Crystal record: Ti3NbN2 (Imm2)

This crystal was derived from Ti3MoN2 (Imm2; itself made from Ti2N by substitution) by replacing Mo by Nb.

Our DFT code relaxed the cell in r2SCAN, with our DFT code's soft PAW datasets, plane waves to 500 eV, Gaussian smearing of 0.1 eV. A copy was also relaxed with PBEsol (our DFT code).

Computing times, on virtual CPUs of a shared AMD EPYC server
Method | k-points | One run
r2SCAN (our DFT code) | 11×11×11 | 96 s on 1 CPU
PBEsol (our DFT code) | 11×11×11 | 61 s on 1 CPU
mBEEF (VASP) | 11×11×11 | not given
revTPSS (VASP) | 11×11×11 | not given
HSE06 (our DFT code) | 9×9×9 | 83 s on 6 CPUs
One run is the wall time to compute the 6-atom cell from scratch, at fixed geometry with those k-points, plus any analysis of its bands, orbitals and charges, which differs between methods.

The plasma energy is the unscreened one, from the bands' slopes on the Fermi surface, which was sampled on a fine grid of its own, and not on the k-mesh. It is not the plasmon's energy, which is shifted by transitions between bands. Among metals that have been measured, Drude fits to optical data mostly come within 10% of such values for simple and noble metals. They are up to about 40% lower for transition metals and their compounds, and lower still for strongly correlated ones. The mean over directions is a root mean square. The resistivity is only the part that phonons cause in a perfect, ordered crystal, by the Boltzmann equation with harmonic phonons and no thermal expansion. In tests, half of 74 compounds measured 1.1 to 2 times r2SCAN's value, or 1.2 to 2.1 times PBEsol's, in part from their defects. A quarter measured more, carbides often several times as much, and a few about a third less than was computed. The mean over directions is the inverse of the mean conductivity, and is near a polycrystal's value.

Formation energy (eV/atom): r2SCAN gives −1.318, PBEsol gives −1.328
Volume per atom (Å³): r2SCAN gives 12.87, PBEsol gives 12.61
Resistivity from phonons at 300 K (mean over directions), in μΩ cm: PBEsol gives 56.2
Drude plasma energy (mean over directions), in eV: r2SCAN gives 3.27, PBEsol gives 3.24

It has no band gap in r2SCAN, and the states at the Fermi level are mainly Ti d and Nb d. It has none in HSE06 either.

At 0 K, r2SCAN finds an imaginary vibration in a supercell of 384 atoms, which may only come from too few k-points, though PBEsol finds no imaginary vibration in a supercell of 384 atoms.

The crystal is orthorhombic, Imm2 (No. 44), with a = 4.089 Å, b = 4.296 Å, c = 8.790 Å. Its sites are N 2b (1/2, 0, 0.251), 2a (0, 0, 0.003); Ti 2b (1/2, 0, 0.486), 2a (0, 0, 0.231), 2b (1/2, 0, 0.017); Nb 2a (0, 0, 0.763).